BaAgAuSiTe3Se (P1)

This crystal was derived from SrAg2SiS3Se (P1) by replacing S by Te, then replacing 50% of the Ag by Au in an ordered pattern, then replacing Sr by Ba.

Method
We optimised the atoms and lattice with plane-wave HSE06 in VASP. For comparison we relaxed it with r2SCAN (VASP) and the machine-learned potential PET-OMat-S.

Computing times, on virtual CPUs of a shared Intel Xeon server
Method | k-points | One run
HSE06 (VASP) | 3×3×3 | not given
r2SCAN (VASP) | 5×5×4 | not given
SCAN (GPAW) | 5×5×4 | 6.6 min on 8 CPUs
TASK (VASP) | 5×5×4 | not given
G0W0@PBE (VASP) | 2×2×2 | not given
evGW@r2SCAN (VASP) | 2×2×2 | not given
PET-OMat-S | n/a | under 1 s on 1 CPU
One run is the wall time to compute the 8-atom cell from scratch, at fixed geometry with those k-points, plus any analysis of its bands, orbitals and charges, which differs between methods. Semilocal runs correct the energies, forces and stresses of HSE06 (VASP) for a coarse k-mesh, and a single run's time leaves them out.

Spin-orbit coupling is left out of the properties listed below, though the crystal holds Te. The HSE06 k-mesh is coarse, which can put its gap about 0.05 eV off.

Structure
data_BaAgAuSiTe3Se
_symmetry_space_group_name_H-M 'P1'
_symmetry_Int_Tables_number 1
_cell_length_a 6.817
_cell_length_b 6.887
_cell_length_c 7.037
_cell_angle_alpha 108.99
_cell_angle_beta 117.43
_cell_angle_gamma 100.69
loop_
_atom_site_label
_atom_site_fract_x
_atom_site_fract_y
_atom_site_fract_z
Si1 0.7206 0.2082 0.5231
Te1 0.3592 0.859 0.1503
Te2 0.6545 0.5451 0.4923
Te3 0.7423 0.2237 0.8971
Se1 0.0582 0.2011 0.5377
Ba1 0.192 0.7104 0.5223
Au1 0.0294 0.0164 0.0074
Ag1 0.3607 0.3567 0.9993

Properties
Property | Method and value
Band gap (eV) | HSE06 gives 0.94, r2SCAN gives 0.44
Formation energy (eV/atom) | HSE06 gives −0.707, r2SCAN gives −0.696, PET-OMat-S gives −0.594
Volume per atom (Å³) | HSE06 gives 31.77, r2SCAN gives 31.59, PET-OMat-S gives 32.32
Bulk modulus (GPa) | PET-OMat-S gives 23

In HSE06 the gap is direct. evGW@r2SCAN tends to overestimate gaps. The self-consistent evGW@r2SCAN in the program VASP gives a band gap of 1.27 eV. PBEsol in the program VASP disagrees on the band gap, giving 0.12 eV. TASK in the program VASP disagrees on the band gap, giving 1.20 eV.

Stability
At 0 K, PET-OMat-S finds no imaginary vibration in a supercell of 64 atoms.